Fe2RuGa (Fm-3m)

This crystal was derived from Fe2CoGa (Fm-3m) by replacing Co by Ru.

Method
PBEsol: plane-wave DFT (VASP), gave the structure
SevenNet-l3i5: machine-learned potential, relaxed for itself

Computing times, on virtual CPUs of a shared server
Method | k-points | One run
PBEsol (VASP) | 12×12×12 | 1.9 min on 1 CPU
SevenNet-l3i5 | n/a | under 1 s on 1 CPU
One run is the wall time to compute the 4-atom cell from scratch, at fixed geometry with those k-points, plus any analysis of its bands, orbitals and charges, which differs between methods.

A machine-learned potential finds that this structure, once disturbed, distorts and gains at least 100 meV per atom. The density of states is a broadened average over interpolated bands, and can be 20% or more from the value at the Fermi level itself. The Fermi velocity is from interpolated bands, which at times puts it 10 to 20% too low. Bulk Fe2RuGa was computed with parallel spins. At its relaxed geometry under PBEsol, one antiparallel start ends about 35 meV per magnetic atom higher, and no other order was tried.

Structure
The crystal is cubic (Fm-3m). Its primitive cell in POSCAR format:
Fe2RuGa
1.0
0 2.9138 2.9138
2.9138 0 2.9138
2.9138 2.9138 0
Fe Ru Ga
2 1 1
Direct
0.75 0.75 0.75
0.25 0.25 0.25
0 0 0
0.5 0.5 0.5

Properties
Property | PBEsol | SevenNet-l3i5
Formation energy (eV/atom) | 0.061 | −0.016
Spin moment per atom (μB) | 1.30 | n/a
Volume per atom (Å³) | 12.37 | 13.11
Density of states at E_F (states/eV per atom) | 1.07 | n/a
Mean Fermi velocity (10⁵ m/s) | 2.2 | n/a

It has no band gap in PBEsol, and the states at the Fermi level are mainly Fe d.

Stability
At 0 K, SevenNet-l3i5 finds it unstable against strain. In PBEsol it is unstable against its elements.